Relaxed structures: Ti2NbTa2C5

The amount of B in Ti2NbTa2C5 was varied, by putting it in place of one C atom (next to 1 Nb, 2 Ta and 3 Ti) in cells of 30, 20 and 10 atoms. In each cell the atoms and the lattice relaxed.

B substituting for C (next to 1 Nb, 2 Ta and 3 Ti) in Ti2NbTa2C5 (C2/m), 6.67% B, relaxed in PBE (Quantum ESPRESSO):
30
Lattice="5.202 -4.7088 -0.0014 5.202 4.7088 -0.0014 -3.7851 0 6.6769" pbc="T T T"
C 3.777 -3.14 0.686
C 3.781 0 0.684
C 3.777 3.14 0.686
Ta 2.391 -1.582 1.368
Ta 7.585 0 1.38
Ta 2.391 1.582 1.368
C 6.144 -1.563 2.029
B 0.928 0 2.038
C 6.144 1.563 2.029
Ti 4.724 -3.11 2.686
Ti 4.75 0 2.669
Ti 4.724 3.11 2.686
C 3.31 -1.567 3.339
C 8.505 0 3.338
C 3.31 1.567 3.339
Ti 1.87 -3.137 3.996
Ti 1.887 0 4.029
Ti 1.87 3.137 3.996
C 0.475 -1.571 4.647
C 5.676 0 4.637
C 0.475 1.571 4.647
Ta 4.242 -1.575 5.296
Ta -0.962 0 5.292
Ta 4.242 1.575 5.296
C 2.844 -3.138 5.981
C 2.847 0 5.99
C 2.844 3.138 5.981
Nb 1.416 -1.571 6.675
Nb 6.624 0 6.662
Nb 1.416 1.571 6.675

B substituting for C (next to 1 Nb, 2 Ta and 3 Ti) in Ti2NbTa2C5 (C2/m), 10% B, relaxed in PBE (Quantum ESPRESSO):
20
Lattice="-5.2062 1.5721 0.002 -0.0003 6.2871 -0.0012 -1.4168 -1.5705 -6.6802" pbc="T T T"
C -2.841 0.004 -5.994
C -2.839 3.142 -5.997
Ta -4.231 1.584 -5.312
Ta -4.227 4.706 -5.308
C -5.68 3.145 -4.648
B -5.695 6.288 -4.641
Ti -1.898 0.028 -3.998
Ti -1.894 3.117 -3.99
C -3.315 1.575 -3.335
C -3.314 4.714 -3.338
Ti -4.752 3.147 -2.683
Ti -4.734 6.285 -2.647
C -0.945 0.002 -2.037
C -0.941 3.141 -2.028
Ta -2.376 1.573 -1.374
Ta -2.38 4.715 -1.389
C -3.778 3.147 -0.695
C -3.774 6.284 -0.69
Nb -5.206 1.577 -0.009
Nb -5.203 4.711 0

B substituting for C (next to 1 Nb, 2 Ta and 3 Ti) in Ti2NbTa2C5 (C2/m), 20% B, relaxed in PBE (Quantum ESPRESSO):
10
Lattice="0 -3.1495 0 -5.2271 1.5747 0.0058 -1.4181 1.5747 -6.7019" pbc="T T T"
C -2.843 0 -6.019
Ta -4.223 1.575 -5.338
B -5.712 0 -4.655
Ti -1.928 0 -3.998
C -3.329 1.575 -3.341
Ti -4.755 0 -2.655
C -0.947 0 -2.036
Ta -2.385 -1.575 -1.384
C -3.788 0 -0.694
Nb -5.221 1.575 -0.008
